Orthorhombic Pd2GeSi from first principles

Pd2GeSi was built from Sn2GeSi (C222; itself made from Sn by substitution) by replacing Sn by Pd.

Method
The geometry is from PBEsol (VASP, 500 eV cutoff) under symmetry constraints.

Computing times, on virtual CPUs of a shared Intel Xeon server
Method | k-points | One run
PBEsol (VASP) | 13×13×5 | 68 s on 1 CPU
One run is the wall time to compute the 4-atom cell from scratch, at fixed geometry with those k-points, plus any analysis of its bands, orbitals and charges, which differs between methods.

The cell's proportions changed by 71% as it relaxed. A machine-learned potential finds that this structure, once disturbed, distorts and gains at least 72 meV per atom. The Fermi velocity is from interpolated bands, which at times puts it 10 to 20% too low. The density of states is a broadened average over interpolated bands, and can be 20% or more from the value at the Fermi level itself.

Structure
{"space_group": "C222 (No. 21)", "abc_angstrom": [3.06, 8.222, 4.803], "angles": [90, 90, 90], "sites": [["Si", "2b", 0, 0.5, 0], ["Ge", "2d", 0, 0, 0.5], ["Pd", "4k", 0.25, 0.75, 0.2436]]}

Properties
Property | PBEsol
Formation energy (eV/atom) | −0.305
Volume per atom (Å³) | 15.10
Density of states at E_F (states/eV per atom) | 0.36
Mean Fermi velocity (10⁵ m/s) | 5.2

It has no band gap in PBEsol. r2SCAN in the program VASP has no result, as it relaxes the crystal to another structure. The machine-learned potential PET-MAD-S 1.6 has no result, as it relaxes the crystal to another structure.